Relaxed structures: FeCoNi6B4

Hydrostatic pressure was applied to FeCoNi6B4. The atoms and the lattice relaxed at each pressure.

FeCoNi6B4 (Amm2), spin-polarized, relaxed in r2SCAN (VASP):
{"group": "Amm2", "cell": {"a": 4.172, "b": 7.119, "c": 6.989}, "sites": [["B", "8f", 0.2438, 0.2442, 0.2506], ["Co", "2a", 0, 0, 0.1673], ["Fe", "2b", 0.5, 0, 0.6644], ["Ni", "2a", 0, 0, 0.8339], ["Ni", "2b", 0.5, 0, 0.3313], ["Ni", "4d", 0, 0.1668, 0.5034], ["Ni", "4e", 0.5, 0.1678, 0.997]]}

FeCoNi6B4 (Amm2), at 4 GPa, spin-polarized, relaxed in r2SCAN (VASP):
{"group": "Amm2", "cell": {"a": 4.149, "b": 7.079, "c": 6.962}, "sites": [["B", "8f", 0.2445, 0.2446, 0.2504], ["Co", "2a", 0, 0, 0.1671], ["Fe", "2b", 0.5, 0, 0.6644], ["Ni", "2a", 0, 0, 0.8343], ["Ni", "2b", 0.5, 0, 0.3319], ["Ni", "4d", 0, 0.1665, 0.5031], ["Ni", "4e", 0.5, 0.1675, 0.9973]]}

FeCoNi6B4 (Amm2), at 4 GPa, spin-polarized, relaxed in PBEsol (VASP):
{"group": "Amm2", "cell": {"a": 4.159, "b": 6.955, "c": 6.945}, "sites": [["B", "8f", 0.2493, 0.2484, 0.2485], ["Co", "2a", 0, 0, 0.1699], ["Fe", "2b", 0.5, 0, 0.6672], ["Ni", "2a", 0, 0, 0.8351], ["Ni", "2b", 0.5, 0, 0.335], ["Ni", "4d", 0, 0.1675, 0.5007], ["Ni", "4e", 0.5, 0.1678, 0.9987]]}

FeCoNi6B4 (Amm2), at 8 GPa, spin-polarized, relaxed in r2SCAN (VASP):
{"group": "Amm2", "cell": {"a": 4.128, "b": 7.042, "c": 6.935}, "sites": [["B", "8f", 0.2451, 0.2451, 0.2503], ["Co", "2a", 0, 0, 0.167], ["Fe", "2b", 0.5, 0, 0.6643], ["Ni", "2a", 0, 0, 0.8347], ["Ni", "2b", 0.5, 0, 0.3324], ["Ni", "4d", 0, 0.1662, 0.5027], ["Ni", "4e", 0.5, 0.1672, 0.9975]]}

FeCoNi6B4 (Amm2), at 8 GPa, spin-polarized, relaxed in PBEsol (VASP):
{"group": "Amm2", "cell": {"a": 4.138, "b": 6.927, "c": 6.918}, "sites": [["B", "8f", 0.2496, 0.2486, 0.2485], ["Co", "2a", 0, 0, 0.1696], ["Fe", "2b", 0.5, 0, 0.667], ["Ni", "2a", 0, 0, 0.8353], ["Ni", "2b", 0.5, 0, 0.3354], ["Ni", "4d", 0, 0.1672, 0.5006], ["Ni", "4e", 0.5, 0.1675, 0.9988]]}

FeCoNi6B4 (Amm2), at 12 GPa, spin-polarized, relaxed in r2SCAN (VASP):
{"group": "Amm2", "cell": {"a": 4.109, "b": 7.008, "c": 6.91}, "sites": [["B", "8f", 0.2455, 0.2454, 0.2502], ["Co", "2a", 0, 0, 0.1669], ["Fe", "2b", 0.5, 0, 0.6644], ["Ni", "2a", 0, 0, 0.835], ["Ni", "2b", 0.5, 0, 0.3328], ["Ni", "4d", 0, 0.166, 0.5025], ["Ni", "4e", 0.5, 0.1669, 0.9976]]}

FeCoNi6B4 (Amm2), at 12 GPa, spin-polarized, relaxed in PBEsol (VASP):
{"group": "Amm2", "cell": {"a": 4.118, "b": 6.899, "c": 6.892}, "sites": [["B", "8f", 0.2499, 0.2487, 0.2485], ["Co", "2a", 0, 0, 0.1693], ["Fe", "2b", 0.5, 0, 0.6668], ["Ni", "2a", 0, 0, 0.8354], ["Ni", "2b", 0.5, 0, 0.3357], ["Ni", "4d", 0, 0.167, 0.5005], ["Ni", "4e", 0.5, 0.1672, 0.9989]]}
